Relaxed structures: Sc5Al3N8

Hydrostatic pressure was applied to Sc5Al3N8. The atoms and the lattice relaxed at each pressure.

Sc5Al3N8 (R-3m), at 4 GPa, relaxed in r2SCAN (VASP):
{"group": "R-3m", "cell": {"a": 3.061, "c": 59.641}, "sites": [["Al", "3a", 0, 0, 0], ["Al", "6c", 0, 0, 0.1258], ["N", "6c", 0, 0, 0.0629], ["N", "6c", 0, 0, 0.1888], ["N", "6c", 0, 0, 0.3146], ["N", "6c", 0, 0, 0.4404], ["Sc", "3b", 0, 0, 0.5], ["Sc", "6c", 0, 0, 0.2483], ["Sc", "6c", 0, 0, 0.3741]]}

Sc5Al3N8 (R-3m), at 4 GPa, relaxed in PBEsol (VASP):
{"group": "R-3m", "cell": {"a": 3.05, "c": 59.278}, "sites": [["Al", "3a", 0, 0, 0], ["Al", "6c", 0, 0, 0.1258], ["N", "6c", 0, 0, 0.0629], ["N", "6c", 0, 0, 0.1887], ["N", "6c", 0, 0, 0.3145], ["N", "6c", 0, 0, 0.4402], ["Sc", "3b", 0, 0, 0.5], ["Sc", "6c", 0, 0, 0.2484], ["Sc", "6c", 0, 0, 0.3742]]}

Sc5Al3N8 (R-3m), at 8 GPa, relaxed in r2SCAN (VASP):
{"group": "R-3m", "cell": {"a": 3.045, "c": 59.336}, "sites": [["Al", "3a", 0, 0, 0], ["Al", "6c", 0, 0, 0.1258], ["N", "6c", 0, 0, 0.0629], ["N", "6c", 0, 0, 0.1888], ["N", "6c", 0, 0, 0.3146], ["N", "6c", 0, 0, 0.4405], ["Sc", "3b", 0, 0, 0.5], ["Sc", "6c", 0, 0, 0.2483], ["Sc", "6c", 0, 0, 0.3741]]}

Sc5Al3N8 (R-3m), at 8 GPa, relaxed in PBEsol (VASP):
{"group": "R-3m", "cell": {"a": 3.033, "c": 58.966}, "sites": [["Al", "3a", 0, 0, 0], ["Al", "6c", 0, 0, 0.1258], ["N", "6c", 0, 0, 0.0629], ["N", "6c", 0, 0, 0.1887], ["N", "6c", 0, 0, 0.3145], ["N", "6c", 0, 0, 0.4403], ["Sc", "3b", 0, 0, 0.5], ["Sc", "6c", 0, 0, 0.2484], ["Sc", "6c", 0, 0, 0.3742]]}

Sc5Al3N8 (R-3m), at 12 GPa, relaxed in r2SCAN (VASP):
{"group": "R-3m", "cell": {"a": 3.03, "c": 59.05}, "sites": [["Al", "3a", 0, 0, 0], ["Al", "6c", 0, 0, 0.1258], ["N", "6c", 0, 0, 0.0629], ["N", "6c", 0, 0, 0.1888], ["N", "6c", 0, 0, 0.3147], ["N", "6c", 0, 0, 0.4405], ["Sc", "3b", 0, 0, 0.5], ["Sc", "6c", 0, 0, 0.2483], ["Sc", "6c", 0, 0, 0.3741]]}

Sc5Al3N8 (R-3m), at 12 GPa, relaxed in PBEsol (VASP):
{"group": "R-3m", "cell": {"a": 3.018, "c": 58.676}, "sites": [["Al", "3a", 0, 0, 0], ["Al", "6c", 0, 0, 0.1258], ["N", "6c", 0, 0, 0.0629], ["N", "6c", 0, 0, 0.1887], ["N", "6c", 0, 0, 0.3145], ["N", "6c", 0, 0, 0.4403], ["Sc", "3b", 0, 0, 0.5], ["Sc", "6c", 0, 0, 0.2484], ["Sc", "6c", 0, 0, 0.3742]]}
